Computed properties of GaAl2PN2 (Cm)

GaAl2PN2 was built from GaAl2PAs2 (Cm; itself made from AlAs by substitution) by replacing As by N.

How was it computed?
The geometry is from PBEsol (VASP, 520 eV cutoff) under symmetry constraints. Values from the machine-learned potential PET-OMAD-S follow a separate relaxation.

Computing times, on virtual CPUs of a shared server
Method | k-points | One run
PBEsol (VASP) | 7×5×7 | 39 s on 1 CPU
r2SCAN (VASP) | 7×5×7 | 2.3 min on 1 CPU
PET-OMAD-S | n/a | under 1 s on 1 CPU
One run is the wall time to compute the 6-atom cell from scratch, at fixed geometry with those k-points, plus any analysis of its bands, orbitals and charges, which differs between methods.

The formation energy's elemental references include orthorhombic P. The thermal expansion is from quasi-harmonic theory to first order, for the perfect crystal. Against 85 measured crystals, PBEsol's mean coefficient was typically 8% off in insulators and 12% in metals, mostly too low, and one time in ten a quarter off or more. The phonons were computed in supercells, with k-meshes of their own. The learned potential's expansion is only a rough guide: typically 10% off PBEsol's, and at times a third or more.

Where are the atoms?
The crystal is monoclinic (Cm). Its primitive cell in JSON:
{"lattice_angstrom": [[0.0, 3.3555, 0.0], [-1.9936, 0.0, 4.285], [3.5729, -1.6778, 4.3246]], "species": ["Al", "Al", "P", "Ga", "N", "N"], "fractional": [[0.9772, 0.9879, 0.9544], [0.6671, 0.4067, 0.3343], [0.1653, 0.0805, 0.3305], [0.3549, 0.6155, 0.7097], [0.4964, 0.7596, 0.9929], [0.8391, 0.3998, 0.6783]]}

What does the calculation predict?
Property | Method and value
Formation energy (eV/atom) | PBEsol gives −0.787, PET-OMAD-S gives −0.780
Volume per atom (Å³) | PBEsol gives 13.38, PET-OMAD-S gives 13.38
Mean linear thermal expansion coefficient at 300 K (10⁻⁶/K) | PBEsol gives 3.80, PET-OMAD-S gives 4.20

It has no band gap in PBEsol. Local-orbital BLYP+D3 in the program SIESTA disagrees on the band gap, giving 0.56 eV. r2SCAN in the program VASP disagrees on the band gap, giving 0.39 eV.

What is known of its stability?
At 0 K, PBEsol finds no imaginary vibration at the zone centre.